Trigonal Pt2Cu2Al from first principles

The starting structure is that of Cu (Fm-3m), with 2/5 of the Cu replaced by Pt and 1/5 of the Cu replaced by Al in one ordered arrangement.

How was it computed?
r2SCAN: meta-GGA DFT (our DFT code), gave the structure
HSE06: hybrid DFT (our DFT code), relaxed for itself
PBEsol: plane-wave DFT (our DFT code), relaxed for itself
PET-OMat-S: machine-learned potential, relaxed for itself

Computing times, on virtual CPUs of a shared AMD EPYC server
Method | k-points | One run
r2SCAN (our DFT code) | 16×16×16 | 2.2 min on 1 CPU
PBEsol (our DFT code) | 16×16×16 | 85 s on 1 CPU
mBEEF (VASP) | 16×16×16 | not given
r2SCAN+rVV10 (our DFT code) | 16×16×16 | 76 s on 1 CPU
HSE06 (our DFT code) | 13×13×13 | 39 s on 16 CPUs
HISS (our DFT code) | 13×13×13 | 73 s on 16 CPUs
PET-OMat-S | n/a | under 1 s on 1 CPU
One run is the wall time to compute the 5-atom cell from scratch, at fixed geometry with those k-points, plus any analysis of its bands, orbitals and charges, which differs between methods.

HSE06 tends to make a metal's bands too wide and its moments too large, so a GGA is often nearer to measurement. The density of states is a broadened average over interpolated bands, and can be 20% or more from the value at the Fermi level itself.

Where are the atoms?
The crystal is trigonal (R-3m). Its primitive cell in POSCAR format:
Pt2Cu2Al
1.0
1.364 2.3624 0
-1.364 2.3624 0
0 -1.575 10.6994
Al Cu Pt
1 2 2
Direct
0.5 0.5 0.5
0.8959 0.8959 0.6878
0.1041 0.1041 0.3122
0.2956 0.2956 0.8867
0.7044 0.7044 0.1133

What is known of its stability?
At 0 K, PBEsol finds no imaginary vibration at the zone centre.

What does the calculation predict?
Property | r2SCAN | HSE06 | PBEsol | PET-OMat-S
Formation energy (eV/atom) | −0.147 | −0.167 | −0.128 | −0.147
Volume per atom (Å³) | 13.79 | 13.91 | 13.61 | 14.06
Bulk modulus (GPa) | 190 | n/a | 196 | 169
Density of states at E_F (states/eV per atom) | 0.55 | 0.44 | 0.58 | n/a
Shear modulus (GPa) | 66 | n/a | 69 | 64
Debye temperature from elasticity (K) | 312 | n/a | 319 | 309
Highest phonon at Γ (cm⁻¹) | n/a | n/a | 326 | 316

It has no band gap in r2SCAN. It has none in HSE06 or HISS either.